Relaxed structures from a DFT study of B on Zr's site in ZrO2 (Pca21)

They can include metastable forms and reference structures, such as a clean host or a free molecule. Learned potentials proposed many of the starting structures, and made any amorphous part.

A periodic cell (BO64Zr31, atomic moments summing to 0.9 μB), relaxed in r2SCAN:
96
Lattice="10.5722 0 0 5.2861 -10.1442 0 5.2861 0 -10.1948" pbc="T T T"
Zr 18.634 -6.288 -10.15
Zr 13.39 -6.161 -10.15
O 19.89 -9.653 -9.199
O 14.663 -9.982 -8.984
O 12.003 -0.197 -8.986
O 11.985 -5.283 -8.877
O 17.268 -5.261 -8.928
O 9.341 -4.89 -8.944
O 14.647 -4.843 -8.913
O 6.78 -0.245 -8.91
O 16.551 -7.953 -8.418
O 6.008 -2.88 -8.362
O 11.321 -2.885 -8.408
O 8.687 -2.22 -8.375
O 13.947 -2.078 -8.407
O 13.896 -7.232 -8.332
O 8.567 -7.164 -8.233
Zr 5.218 -1.088 -7.8
Zr 13.044 -8.987 -7.674
Zr 18.312 -8.928 -7.688
O 11.245 -8.068 -7.718
Zr 7.79 -3.889 -7.662
Zr 13.078 -3.854 -7.651
Zr 10.416 -1.194 -7.686
Zr 10.415 -6.283 -7.589
Zr 15.694 -6.26 -7.644
O 9.21 -9.937 -6.537
O 14.477 -9.966 -6.41
O 6.517 -5.26 -6.379
O 9.187 -4.864 -6.376
O 14.453 -4.871 -6.373
O 6.573 -0.274 -6.393
O 11.828 -0.182 -6.446
O 11.843 -5.266 -6.347
O 12.527 -2.872 -5.86
O 4.627 -2.173 -5.903
O 7.249 -7.98 -5.822
O 15.211 -7.237 -5.801
O 7.28 -2.928 -5.786
O 9.911 -2.183 -5.816
O 9.901 -7.158 -5.662
O 12.679 -8.078 -5.565
Zr 10.795 -8.929 -5.24
Zr 13.442 -1.165 -5.215
Zr 16.036 -8.991 -5.137
Zr 8.096 -6.26 -5.103
Zr 13.42 -6.258 -5.082
Zr 5.46 -3.862 -5.137
Zr 10.769 -3.889 -5.1
Zr 8.126 -1.199 -5.117
O 9.365 -9.952 -3.943
O 6.686 -0.212 -3.881
O 12.002 -0.211 -3.939
O 14.648 -9.964 -3.833
O 6.709 -5.293 -3.808
O 12.027 -5.258 -3.802
O 9.357 -4.854 -3.826
O 14.684 -4.901 -3.819
O 3.382 -2.223 -3.369
O 6.023 -8.002 -3.258
O 11.262 -7.977 -3.26
O 8.637 -7.246 -3.269
O 6.024 -2.907 -3.288
O 13.97 -7.247 -3.207
O 11.316 -2.889 -3.247
O 8.654 -2.173 -3.225
Zr 13.005 -8.947 -2.678
Zr 7.803 -9.034 -2.634
Zr 5.178 -6.292 -2.592
Zr 10.395 -6.256 -2.597
Zr 7.786 -3.886 -2.584
Zr 5.129 -1.193 -2.643
Zr 10.51 -1.153 -2.556
Zr 13.096 -3.898 -2.533
O 9.266 -9.972 -1.352
O 1.442 -0.342 -1.424
O 14.475 -9.82 -1.286
O 11.773 -5.307 -1.262
O 3.88 -5.074 -1.27
O 9.167 -4.864 -1.275
O 6.578 -0.255 -1.344
O 6.488 -5.336 -1.235
O 7.575 -7.955 -0.777
O 4.577 -2.264 -0.82
O 12.491 -7.983 -0.743
O 9.81 -7.292 -0.72
O 1.994 -2.965 -0.694
O 7.252 -2.958 -0.709
O 9.913 -2.123 -0.705
O 4.554 -7.639 -0.446
B 14.831 -8.955 -0.209
Zr 10.772 -9.042 -0.063
Zr 8.085 -1.251 -0.065
Zr 2.796 -1.144 -0.057
Zr 5.418 -3.916 -0.003
Zr 10.771 -3.878 -0.019

A periodic cell (BO128Zr63, charge -1), relaxed in r2SCAN:
192
Lattice="0 10.1442 10.1948 0 10.1442 -10.1948 -10.5722 10.1442 0" pbc="T T T"
O -1.346 10.294 -8.871
O -3.843 15.035 -8.923
O -6.487 15.389 -8.924
O -9.091 20.023 -8.838
O -7.185 18.069 -8.354
O -1.953 13.08 -8.3
Zr -0.171 9.03 -7.73
Zr -2.78 11.297 -7.695
Zr -8.096 16.409 -7.653
Zr -5.446 14.028 -7.647
O -4.078 15.035 -6.373
O -6.719 15.4 -6.364
O -9.372 20.139 -6.363
O -1.414 10.355 -6.347
O -8.716 22.555 -5.977
O -0.708 7.968 -5.828
O -3.357 12.329 -5.807
O -5.996 13.026 -5.813
O -0.716 13.032 -5.846
O -8.632 17.408 -5.81
O -3.364 17.416 -5.838
O -5.993 18.116 -5.812
Zr -2.466 8.956 -5.11
Zr -5.111 11.324 -5.109
Zr -7.768 14.024 -5.088
Zr -2.496 14.024 -5.107
Zr -10.419 16.425 -5.117
Zr -5.13 16.406 -5.105
Zr -7.777 19.117 -5.118
Zr -10.421 21.475 -5.105
O -1.202 5.266 -3.808
O -3.862 9.957 -3.828
O -6.516 10.338 -3.818
O -1.217 10.328 -3.813
O -9.151 15.03 -3.812
O -3.861 15.034 -3.825
O -6.507 15.406 -3.82
O -1.212 15.385 -3.817
O -9.145 20.116 -3.828
O -3.863 20.089 -3.828
O -6.505 20.481 -3.835
O -9.139 25.187 -3.812
O -1.934 7.945 -3.273
O -4.578 12.334 -3.272
O -1.93 13.014 -3.286
O -9.86 17.41 -3.277
O -4.588 17.405 -3.274
O -7.229 18.111 -3.278
O -1.915 18.058 -3.343
O -9.851 22.499 -3.307
O -7.228 23.163 -3.31
O -7.237 13.033 -3.23
Zr -0.123 3.898 -2.571
Zr -5.452 8.964 -2.554
Zr -0.166 8.957 -2.56
Zr -2.806 11.326 -2.56
Zr -5.453 14.03 -2.563
Zr -0.16 14.041 -2.552
Zr -8.088 16.414 -2.565
Zr -2.796 16.413 -2.555
Zr -5.449 19.111 -2.56
Zr -8.093 21.48 -2.558
Zr -2.793 6.241 -2.531
Zr -8.14 11.275 -2.534
O -1.552 20.332 -1.388
O -4.056 9.949 -1.277
O -1.429 10.324 -1.276
O -6.67 10.397 -1.262
O -9.321 15.035 -1.266
O -4.066 15.017 -1.268
O -1.43 15.398 -1.27
O -6.676 15.452 -1.276
O -9.369 20.105 -1.282
O -4.131 20.142 -1.282
O -6.739 20.476 -1.284
O -9.359 25.16 -1.266
O -1.413 5.185 -1.249
O -5.999 23.165 -0.754
O -3.341 7.249 -0.721
O -0.716 7.932 -0.743
O -5.991 7.965 -0.743
O -3.362 12.337 -0.732
O -6.028 13.039 -0.723
O -0.72 13.014 -0.741
O -8.639 17.414 -0.737
O -3.354 17.421 -0.747
O -5.998 18.116 -0.721
O -0.694 18.077 -0.716
O -8.643 22.483 -0.734
O -3.302 22.475 -0.707
O -8.601 27.49 -0.67
O -0.517 2.87 -0.557
O -8.791 12.385 -0.615
Zr -5.134 6.264 -0.013
Zr -7.81 8.998 -0.015
Zr -2.485 8.959 -0.013
Zr -5.119 11.325 -0.016
Zr -2.48 14.037 -0.004
Zr -7.677 14.125 0.02
Zr -10.396 16.401 -0.003
Zr -5.083 16.432 -0.016
Zr -7.773 19.112 -0.016
Zr -2.456 19.156 0.008
Zr -10.415 21.476 -0.013
Zr -5.142 21.477 -0.008
Zr -7.767 24.185 -0.01
Zr -10.404 26.55 0.018
Zr -2.477 3.857 0.054
B -9.997 12.514 0.098
O -1.193 5.279 1.302
O -3.863 9.96 1.265
O -6.494 10.33 1.269
O -1.225 10.332 1.259
O -3.853 15.029 1.283
O -9.122 15.065 1.289
O -6.489 15.421 1.278
O -1.208 15.373 1.284
O -9.153 20.108 1.258
O -3.927 20.084 1.26
O -6.525 20.489 1.264
O -9.135 25.152 1.291
O -9.89 12.453 1.49
O -4.567 7.265 1.812
O -1.935 7.959 1.809
O -4.579 12.34 1.824
O -7.212 13.028 1.796
O -1.932 13.014 1.824
O -9.858 17.43 1.801
O -4.579 17.401 1.833
O -1.911 18.037 1.806
O -7.225 18.113 1.819
O -9.869 22.475 1.819
O -4.567 22.491 1.801
O -7.212 23.165 1.813
O -9.866 27.533 1.845
Zr -2.806 6.269 2.545
Zr -5.456 8.952 2.537
Zr -0.165 8.973 2.523
Zr -8.103 11.292 2.48
Zr -2.811 11.328 2.538
Zr -2.796 16.398 2.55
Zr -5.447 19.113 2.526
Zr -8.093 21.475 2.529
Zr -0.176 3.932 2.582
Zr -5.448 14.03 2.555
Zr -0.156 14.03 2.554
Zr -8.096 16.432 2.565
O -1.44 5.27 3.838
O -4.079 9.97 3.818
O -6.738 10.343 3.799
O -1.423 10.338 3.804
O -4.083 15.02 3.847
O -9.385 15.083 3.842
O -6.731 15.4 3.825
O -1.435 15.397 3.839
O -9.35 20.106 3.795
O -4.051 20.094 3.811
O -6.699 20.483 3.815
O -9.365 25.177 3.84
O -0.709 7.96 4.332
O -3.348 12.34 4.377
O -6.015 13.021 4.367
O -0.711 13.034 4.389
O -8.642 17.432 4.376
O -3.349 17.402 4.38
O -5.991 18.098 4.363
O -8.637 22.489 4.35
Zr -2.47 8.962 5.089
Zr -5.126 11.333 5.089
Zr -7.79 14.037 5.079
Zr -2.477 14.029 5.117
Zr -10.424 16.444 5.137
Zr -5.123 16.408 5.103
Zr -7.758 19.122 5.085
Zr -10.409 21.466 5.071
O -1.213 10.347 6.337
O -9.148 20.142 6.314
O -3.846 15.037 6.388
O -6.498 15.403 6.37
O -4.579 12.346 6.903
O -9.86 17.424 6.945
O -4.568 17.405 6.932
O -7.212 18.101 6.905
O -9.854 22.487 6.915
O -1.907 13.041 6.981
Zr -2.791 11.303 7.64
Zr -5.445 14.038 7.632
Zr -0.154 9.025 7.716
Zr -8.098 16.42 7.657
O -9.178 19.951 8.814
O -4.077 15.027 8.928
O -6.71 15.398 8.917

A periodic cell (BO128Zr63, charge +1), relaxed in r2SCAN:
192
Lattice="0 10.1442 10.1948 0 10.1442 -10.1948 -10.5722 10.1442 0" pbc="T T T"
O -1.004 10.513 -8.962
O -3.92 15.065 -8.879
O -6.525 15.407 -8.903
O -1.907 13.056 -8.39
O -7.268 18.137 -8.334
Zr -2.77 11.353 -7.65
Zr -0.147 8.943 -7.648
Zr -5.476 14.033 -7.624
Zr -8.09 16.397 -7.646
O -1.417 10.324 -6.393
O -4.086 15.027 -6.351
O -6.729 15.385 -6.351
O -9.317 20.066 -6.38
O -0.705 7.961 -5.827
O -3.359 12.331 -5.838
O -6 13.012 -5.811
O -0.724 13.025 -5.786
O -8.639 17.39 -5.805
O -3.366 17.403 -5.816
O -6 18.085 -5.815
O -8.612 22.459 -5.76
Zr -2.484 8.962 -5.111
Zr -5.127 11.312 -5.099
Zr -7.768 13.995 -5.087
Zr -2.503 14.024 -5.078
Zr -10.409 16.412 -5.122
Zr -5.136 16.389 -5.079
Zr -7.765 19.089 -5.097
Zr -10.397 21.46 -5.119
O -1.206 5.274 -3.814
O -3.87 9.944 -3.827
O -6.523 10.314 -3.822
O -1.223 10.317 -3.838
O -9.157 15.018 -3.826
O -3.873 15.014 -3.799
O -6.515 15.378 -3.803
O -1.218 15.367 -3.812
O -9.157 20.077 -3.825
O -3.858 20.072 -3.818
O -6.504 20.46 -3.81
O -9.137 25.166 -3.796
O -1.945 7.925 -3.288
O -4.59 12.313 -3.268
O -1.955 13.006 -3.26
O -9.864 17.378 -3.265
O -4.59 17.391 -3.26
O -1.913 18.038 -3.337
O -7.228 18.078 -3.264
O -9.878 22.449 -3.265
O -7.218 23.155 -3.254
O -7.244 12.999 -3.24
Zr -0.105 3.909 -2.681
Zr -0.174 8.94 -2.571
Zr -5.449 8.955 -2.564
Zr -8.136 11.227 -2.552
Zr -2.8 16.393 -2.558
Zr -8.097 21.449 -2.554
Zr -2.794 6.235 -2.513
Zr -2.808 11.31 -2.549
Zr -5.481 14 -2.539
Zr -0.169 14.005 -2.545
Zr -8.086 16.398 -2.547
Zr -5.447 19.101 -2.542
O -1.56 20.296 -1.397
O -4.05 9.916 -1.27
O -1.426 10.288 -1.279
O -6.652 10.364 -1.269
O -9.368 14.921 -1.252
O -6.721 15.396 -1.256
O -1.441 15.379 -1.263
O -9.372 20.055 -1.271
O -4.126 20.126 -1.261
O -6.74 20.455 -1.261
O -9.365 25.131 -1.262
O -1.4 4.932 -1.237
O -4.094 15.006 -1.248
O -0.758 7.836 -0.782
O -3.341 7.206 -0.694
O -6.017 7.967 -0.742
O -3.393 12.33 -0.729
O -6.117 12.981 -0.701
O -0.734 12.996 -0.72
O -8.648 17.346 -0.708
O -3.355 17.422 -0.746
O -6.008 18.078 -0.724
O -0.691 18.059 -0.706
O -8.636 22.454 -0.721
O -3.219 22.48 -0.719
O -5.966 23.156 -0.717
O -8.771 12.226 -0.575
O -8.591 27.463 -0.645
O -10.208 11.966 -0.316
Zr -5.178 6.276 -0.003
Zr -2.49 8.944 -0.007
Zr -7.794 8.992 -0.034
Zr -5.124 11.299 -0.007
Zr -2.492 14.025 0.005
Zr -7.76 14.067 0.037
Zr -10.42 16.347 0.007
Zr -5.117 16.395 -0.006
Zr -7.768 19.072 -0.004
Zr -2.457 19.102 -0.036
Zr -10.409 21.455 -0.012
Zr -5.111 21.468 0.008
Zr -7.776 24.16 -0.002
Zr -10.397 26.518 -0.005
Zr -2.641 3.921 0.111
B -10.3 11.224 0.996
O -9.235 10.148 1.211
O -1.263 5.279 1.293
O -3.873 9.955 1.27
O -6.528 10.334 1.289
O -1.219 10.309 1.255
O -9.195 14.968 1.314
O -3.862 15.037 1.297
O -6.527 15.396 1.275
O -1.223 15.411 1.292
O -9.135 20.089 1.263
O -3.773 20.145 1.278
O -6.463 20.454 1.273
O -9.149 25.149 1.294
O -4.603 7.278 1.822
O -1.949 7.962 1.825
O -4.6 12.335 1.828
O -1.942 13.02 1.834
O -9.87 17.384 1.794
O -4.556 17.419 1.804
O -7.221 18.087 1.844
O -1.918 18.172 1.844
O -9.871 22.461 1.825
O -4.528 22.532 1.791
O -7.208 23.15 1.821
O -9.858 27.554 1.833
O -7.265 13.055 1.874
O -9.961 12.182 2.071
Zr -0.16 8.95 2.529
Zr -2.813 11.319 2.541
Zr -2.794 16.419 2.546
Zr -5.424 19.097 2.549
Zr -8.091 21.456 2.533
Zr -0.194 3.916 2.603
Zr -2.822 6.291 2.578
Zr -5.462 8.96 2.556
Zr -8.029 11.338 2.603
Zr -5.443 14.034 2.569
Zr -0.162 14.024 2.551
Zr -8.106 16.396 2.566
O -1.441 5.242 3.836
O -4.065 9.959 3.824
O -1.414 10.33 3.799
O -4.065 15.036 3.842
O -6.711 15.406 3.836
O -1.435 15.405 3.837
O -9.35 20.088 3.791
O -4.06 20.108 3.818
O -6.704 20.47 3.819
O -9.363 25.171 3.831
O -6.691 10.328 3.852
O -9.368 15.03 3.862
O -0.709 7.935 4.335
O -8.638 22.468 4.348
O -3.34 12.329 4.377
O -5.986 13.019 4.38
O -0.696 13.045 4.402
O -8.644 17.402 4.366
O -3.352 17.412 4.362
O -5.976 18.095 4.371
Zr -2.463 8.953 5.093
Zr -5.111 11.32 5.112
Zr -7.762 14.037 5.12
Zr -2.481 14.022 5.103
Zr -10.419 16.415 5.145
Zr -5.118 16.399 5.115
Zr -7.762 19.095 5.076
Zr -10.412 21.45 5.062
O -1.212 10.326 6.332
O -9.159 20.115 6.3
O -3.832 15.021 6.404
O -6.487 15.385 6.384
O -4.562 12.329 6.922
O -9.857 17.399 6.948
O -7.196 18.072 6.892
O -9.843 22.463 6.925
O -1.87 13.009 6.951
O -4.546 17.382 6.952
Zr -2.779 11.294 7.63
Zr -5.445 14.014 7.646
Zr -0.159 8.995 7.698
Zr -8.095 16.407 7.669
O -9.134 19.847 8.773
O -6.719 15.375 8.932
O -4.107 15.033 8.956

A periodic cell (BO128Zr63, charge +3), relaxed in r2SCAN:
192
Lattice="0 10.1442 10.1948 0 10.1442 -10.1948 -10.5722 10.1442 0" pbc="T T T"
O -1.215 10.634 -9.145
O -3.875 14.999 -8.929
O -6.523 15.396 -8.947
O -9.102 20.115 -8.913
O -7.224 18.092 -8.35
O -1.904 13.087 -8.222
Zr -0.088 9.043 -7.767
Zr -2.856 11.353 -7.668
Zr -5.474 14.043 -7.672
Zr -8.105 16.404 -7.664
O -1.397 10.355 -6.492
O -4.078 15.034 -6.38
O -6.722 15.401 -6.393
O -9.302 20.066 -6.378
O -8.749 22.561 -6.071
O -0.681 7.991 -5.867
O -6.002 13.024 -5.872
O -3.366 12.321 -5.833
O -8.629 17.363 -5.795
O -3.373 17.422 -5.841
O -6.002 18.096 -5.814
O -0.756 13.122 -5.631
Zr -2.464 8.95 -5.169
Zr -10.479 21.444 -5.161
Zr -5.133 11.331 -5.136
Zr -7.785 14.017 -5.135
Zr -2.534 14.019 -5.066
Zr -10.434 16.421 -5.126
Zr -5.136 16.398 -5.123
Zr -7.794 19.074 -5.107
O -3.868 9.939 -3.858
O -6.503 10.293 -3.875
O -1.249 10.34 -3.892
O -9.185 20.118 -3.861
O -3.889 20.097 -3.859
O -1.201 5.238 -3.814
O -9.166 14.991 -3.799
O -3.908 15.032 -3.82
O -6.534 15.414 -3.844
O -1.244 15.409 -3.795
O -6.528 20.461 -3.848
O -9.136 25.224 -3.772
O -7.171 12.988 -3.381
O -9.856 22.496 -3.366
O -7.23 23.143 -3.365
O -1.93 7.924 -3.332
O -4.588 12.327 -3.307
O -9.861 17.389 -3.268
O -4.59 17.399 -3.279
O -7.253 18.087 -3.258
O -1.936 18.108 -3.252
O -1.99 13.04 -3.217
Zr -8.013 11.211 -2.669
Zr -5.478 14.051 -2.655
Zr -0.13 3.841 -2.605
Zr -5.424 8.905 -2.601
Zr -0.179 8.956 -2.609
Zr -2.827 11.308 -2.585
Zr -0.179 14.008 -2.557
Zr -8.109 16.388 -2.564
Zr -2.808 16.408 -2.57
Zr -5.47 19.096 -2.578
Zr -8.109 21.465 -2.58
Zr -2.777 6.21 -2.548
O -3.991 9.86 -1.302
O -6.574 10.271 -1.338
O -1.414 10.312 -1.312
O -4.127 14.973 -1.274
O -6.711 15.358 -1.28
O -1.457 15.414 -1.259
O -9.359 20.053 -1.304
O -4.06 20.081 -1.311
O -6.724 20.458 -1.3
O -9.397 25.167 -1.259
O -1.409 5.047 -1.248
O -9.39 14.912 -1.208
O -6.004 7.893 -0.783
O -0.724 7.883 -0.797
O -3.497 12.347 -0.766
O -7.738 12.424 -0.84
O -6.299 12.82 -0.794
O -8.677 22.476 -0.785
O -6.027 23.137 -0.776
O -3.318 7.191 -0.72
O -0.767 12.996 -0.746
O -8.632 17.304 -0.681
O -3.354 17.367 -0.725
O -6.003 18.084 -0.736
O -0.705 18.172 -0.698
O -3.344 22.463 -0.745
O -8.644 27.524 -0.692
O -0.677 2.472 -0.418
B -1.001 1.17 -0.17
Zr -7.788 8.985 -0.066
Zr -5.142 6.221 -0.043
Zr -2.451 8.914 -0.034
Zr -5.039 11.154 -0.027
Zr -2.508 14.027 -0.02
Zr -10.451 16.38 0.002
Zr -5.127 16.389 -0.024
Zr -2.526 19.05 -0.023
Zr -7.781 19.083 -0.033
Zr -10.417 21.454 -0.034
Zr -5.146 21.453 -0.041
Zr -7.803 24.167 -0.015
Zr -10.432 26.548 -0.007
Zr -2.511 3.839 0.063
Zr -7.822 14.242 0.132
O -3.85 9.921 1.248
O -6.458 10.256 1.229
O -9.157 20.094 1.238
O -3.863 20.111 1.243
O -6.513 20.461 1.238
O -1.275 5.3 1.29
O -1.227 10.323 1.253
O -3.884 15.026 1.268
O -6.53 15.415 1.291
O -1.249 15.422 1.275
O -9.176 25.183 1.27
O -9.245 15 1.383
O -4.586 7.226 1.796
O -1.941 7.957 1.814
O -4.613 12.309 1.781
O -7.277 13.008 1.783
O -1.96 13.025 1.807
O -9.888 17.405 1.812
O -4.559 17.42 1.78
O -7.236 18.105 1.83
O -1.93 18.214 1.807
O -9.874 22.486 1.781
O -4.564 22.503 1.767
O -7.23 23.162 1.787
O -9.885 27.569 1.833
Zr -7.941 11.17 2.446
Zr -2.841 6.272 2.526
Zr -0.175 8.974 2.532
Zr -2.812 11.324 2.536
Zr -0.173 14.032 2.533
Zr -2.804 16.417 2.513
Zr -5.445 19.11 2.511
Zr -8.109 21.468 2.508
Zr -5.432 8.888 2.553
Zr -5.463 13.986 2.555
Zr -8.133 16.466 2.599
Zr -0.287 4.04 2.703
O -9.654 12.362 2.952
O -4.072 9.96 3.799
O -6.694 10.307 3.81
O -1.431 10.344 3.826
O -4.079 15.027 3.803
O -6.712 15.43 3.825
O -1.447 15.415 3.82
O -9.36 20.109 3.776
O -4.058 20.107 3.787
O -6.704 20.483 3.782
O -9.385 25.17 3.824
O -1.444 5.31 3.858
O -9.372 15.072 3.917
O -3.392 12.351 4.346
O -6.089 12.996 4.335
O -3.347 17.407 4.331
O -5.979 18.095 4.34
O -8.659 22.47 4.341
O -0.71 7.972 4.376
O -0.717 13.025 4.371
O -8.658 17.423 4.378
Zr -7.748 19.11 5.034
Zr -2.473 8.952 5.102
Zr -5.138 11.312 5.065
Zr -2.48 14.035 5.073
Zr -7.743 14.171 5.132
Zr -5.094 16.407 5.075
Zr -10.415 21.46 5.075
Zr -10.436 16.457 5.182
O -9.155 20.08 6.275
O -1.221 10.334 6.403
O -3.842 15.002 6.365
O -6.497 15.4 6.355
O -4.578 12.33 6.888
O -1.894 13.001 6.925
O -4.539 17.346 6.915
O -7.202 18.079 6.87
O -9.869 17.45 6.971
O -9.799 22.44 6.965
Zr -2.854 11.333 7.569
Zr -5.456 14.02 7.634
Zr -0.083 9.033 7.695
Zr -8.09 16.435 7.686
O -9.146 20.062 8.804
O -4.077 14.989 8.913
O -6.732 15.36 8.899
O -1.414 10.459 8.964

A periodic cell (BO128Zr63, atomic moments summing to 0.9 μB), relaxed in r2SCAN:
192
Lattice="0 10.1442 10.1948 0 10.1442 -10.1948 -10.5722 10.1442 0" pbc="T T T"
O -1.33 10.273 -8.868
O -3.844 15.031 -8.924
O -6.496 15.401 -8.921
O -9.117 19.979 -8.911
O -1.943 13.068 -8.303
O -7.234 18.117 -8.348
Zr -0.226 8.981 -7.709
Zr -2.782 11.297 -7.687
Zr -8.106 16.396 -7.652
Zr -5.447 14.026 -7.647
O -4.077 15.033 -6.373
O -6.72 15.401 -6.366
O -9.354 20.122 -6.434
O -1.419 10.338 -6.345
O -8.7 22.539 -5.988
O -0.708 13.017 -5.852
O -0.716 7.96 -5.824
O -3.353 12.324 -5.812
O -5.995 13.027 -5.814
O -8.634 17.403 -5.813
O -3.359 17.412 -5.835
O -5.99 18.115 -5.823
Zr -2.478 8.951 -5.101
Zr -5.112 11.325 -5.112
Zr -7.766 14.027 -5.094
Zr -2.491 14.018 -5.109
Zr -10.416 16.414 -5.114
Zr -5.127 16.405 -5.105
Zr -7.766 19.11 -5.132
Zr -10.416 21.457 -5.125
O -9.146 20.108 -3.86
O -1.2 5.264 -3.805
O -3.863 9.956 -3.825
O -6.512 10.344 -3.819
O -1.212 10.327 -3.818
O -9.15 15.027 -3.815
O -3.858 15.028 -3.826
O -6.503 15.398 -3.823
O -1.209 15.379 -3.82
O -3.858 20.086 -3.825
O -6.503 20.476 -3.84
O -9.137 25.178 -3.816
O -1.937 7.945 -3.267
O -4.577 12.331 -3.272
O -1.928 13.011 -3.288
O -9.861 17.405 -3.278
O -4.582 17.402 -3.276
O -7.225 18.107 -3.29
O -1.907 18.057 -3.332
O -9.847 22.49 -3.329
O -7.222 23.157 -3.311
O -7.235 13.032 -3.23
Zr -0.119 3.9 -2.566
Zr -5.436 8.967 -2.566
Zr -0.166 8.954 -2.563
Zr -2.798 11.324 -2.559
Zr -5.44 14.032 -2.563
Zr -0.154 14.027 -2.558
Zr -8.085 16.416 -2.568
Zr -2.794 16.403 -2.556
Zr -5.447 19.11 -2.561
Zr -8.092 21.471 -2.569
Zr -2.788 6.235 -2.529
Zr -8.116 11.309 -2.522
O -1.549 20.325 -1.38
O -4.05 9.942 -1.275
O -1.424 10.32 -1.276
O -6.663 10.379 -1.274
O -9.31 15.032 -1.267
O -4.06 15.013 -1.268
O -1.425 15.39 -1.273
O -6.667 15.454 -1.281
O -9.364 20.1 -1.29
O -4.128 20.136 -1.277
O -6.737 20.476 -1.285
O -9.354 25.151 -1.271
O -1.404 5.18 -1.249
O -3.332 7.236 -0.713
O -0.712 7.929 -0.742
O -5.967 7.955 -0.737
O -3.362 12.333 -0.734
O -6.035 13.03 -0.726
O -0.718 13.006 -0.745
O -8.634 17.409 -0.735
O -3.353 17.415 -0.748
O -5.997 18.114 -0.722
O -0.695 18.068 -0.71
O -8.642 22.478 -0.743
O -3.295 22.467 -0.701
O -5.993 23.165 -0.747
O -8.595 27.479 -0.674
O -8.775 12.384 -0.61
O -0.502 2.872 -0.548
Zr -7.739 8.944 -0.051
Zr -5.117 6.24 -0.015
Zr -2.479 8.953 -0.012
Zr -5.109 11.326 -0.016
Zr -2.476 14.031 -0.006
Zr -7.672 14.14 0.011
Zr -10.394 16.399 -0.001
Zr -5.082 16.433 -0.015
Zr -7.77 19.111 -0.013
Zr -2.466 19.148 0.006
Zr -10.411 21.469 -0.013
Zr -5.14 21.473 -0.004
Zr -7.766 24.176 -0.013
Zr -10.406 26.535 0.013
Zr -2.47 3.85 0.054
B -9.983 12.509 0.1
O -1.193 5.274 1.302
O -3.862 9.957 1.267
O -6.502 10.336 1.262
O -1.22 10.325 1.263
O -3.855 15.02 1.283
O -9.124 15.051 1.291
O -6.49 15.418 1.275
O -1.211 15.366 1.282
O -9.15 20.102 1.269
O -3.918 20.084 1.267
O -6.52 20.484 1.268
O -9.139 25.144 1.288
O -9.875 12.416 1.491
O -4.589 7.262 1.818
O -1.938 7.958 1.817
O -4.581 12.334 1.825
O -7.213 13.036 1.807
O -1.929 13.01 1.823
O -9.859 17.422 1.809
O -4.584 17.393 1.836
O -1.933 18.027 1.81
O -7.224 18.108 1.824
O -9.865 22.468 1.823
O -4.564 22.488 1.808
O -7.212 23.163 1.815
O -9.88 27.516 1.851
Zr -2.806 6.266 2.548
Zr -5.443 8.967 2.539
Zr -0.161 8.97 2.534
Zr -8.075 11.325 2.48
Zr -2.804 11.324 2.54
Zr -5.447 19.107 2.534
Zr -8.089 21.471 2.538
Zr -0.173 3.925 2.577
Zr -5.437 14.033 2.556
Zr -0.156 14.021 2.553
Zr -8.095 16.429 2.568
Zr -2.804 16.378 2.555
O -1.435 5.258 3.832
O -4.074 9.967 3.82
O -1.419 10.335 3.81
O -6.729 10.355 3.794
O -4.078 15.014 3.848
O -9.38 15.072 3.841
O -6.725 15.399 3.825
O -1.431 15.387 3.841
O -9.348 20.1 3.829
O -4.054 20.09 3.816
O -6.701 20.477 3.82
O -9.358 25.173 3.834
O -0.708 7.953 4.339
O -3.342 12.336 4.38
O -6.01 13.02 4.368
O -0.703 13.025 4.396
O -8.636 17.424 4.387
O -3.35 17.397 4.381
O -5.993 18.099 4.382
O -8.631 22.481 4.366
Zr -2.467 8.96 5.09
Zr -5.119 11.335 5.095
Zr -7.782 14.035 5.079
Zr -2.472 14.022 5.123
Zr -10.42 16.435 5.136
Zr -5.119 16.404 5.105
Zr -7.755 19.116 5.102
Zr -10.405 21.467 5.092
O -1.209 10.337 6.346
O -3.846 15.031 6.389
O -6.5 15.4 6.369
O -9.14 20.121 6.387
O -4.571 12.341 6.908
O -4.563 17.401 6.933
O -7.209 18.105 6.932
O -9.846 22.484 6.929
O -1.898 13.035 6.985
O -9.858 17.414 6.951
Zr -2.789 11.301 7.646
Zr -5.442 14.032 7.632
Zr -8.095 16.404 7.65
Zr -0.178 9.001 7.718
O -4.063 15.012 8.927
O -6.701 15.394 8.916
O -9.197 19.97 8.889
